Crystal record: Cr2Co3Ni3 (Fmmm)

Cr2Co3Ni3 was modelled from CrNi3 (Pm-3m) by replacing 50% of the Ni by Co in an ordered pattern.

How was it computed?
PBEsol: plane-wave DFT, gave the structure
PET-OMat-S: machine-learned potential, relaxed for itself
r2SCAN: meta-GGA DFT, relaxed for itself

Computing times, on virtual CPUs of a shared AMD EPYC server
Method | k-points | One run
PBEsol | 10×10×10 | 99 s on 2 CPUs
r2SCAN | 10×10×10 | 2.1 min on 2 CPUs
PET-OMat-S | n/a | under 1 s on 1 CPU
One run is the wall time to compute the 8-atom cell from scratch, at fixed geometry with those k-points, plus any analysis of its bands, orbitals and charges, which differs between methods.

The density of states is a broadened average over interpolated bands, and can be 20% or more from the value at the Fermi level itself. The spins were started parallel, and another order may lie lower.

Where are the atoms?
The crystal is orthorhombic (Fmmm). Its primitive cell in fractional coordinates:
a, b, c = 4.914, 4.89, 4.914 Å; α, β, γ = 60.49°, 91.13°, 60.49°
Cr 0 0 0
Cr 0.5 0 0.5
Co 0 0.5 0
Co 0.5 0.5 0.5
Co 0.5 0 0
Ni 0 0 0.5
Ni 0 0.5 0.5
Ni 0.5 0.5 0

What does the calculation predict?
Property | Method and value
Formation energy (eV/atom) | PET-OMat-S gives 0.039
Spin moment per atom (μB) | r2SCAN gives 0.98
Volume per atom (Å³) | PET-OMat-S gives 10.90
Bulk modulus (GPa) | PET-OMat-S gives 172
Density of states within 0.4 eV of E_F (states/eV per atom) | r2SCAN gives 1.18

The hybrid HISS in a DFT program has no result, as it relaxes the crystal to another structure. The hybrid HSE06 in a DFT program has no result, as it relaxes the crystal to another structure.

What is known of its stability?
At 0 K, r2SCAN finds no imaginary vibration at the zone centre. In PBEsol it is unstable against its elements.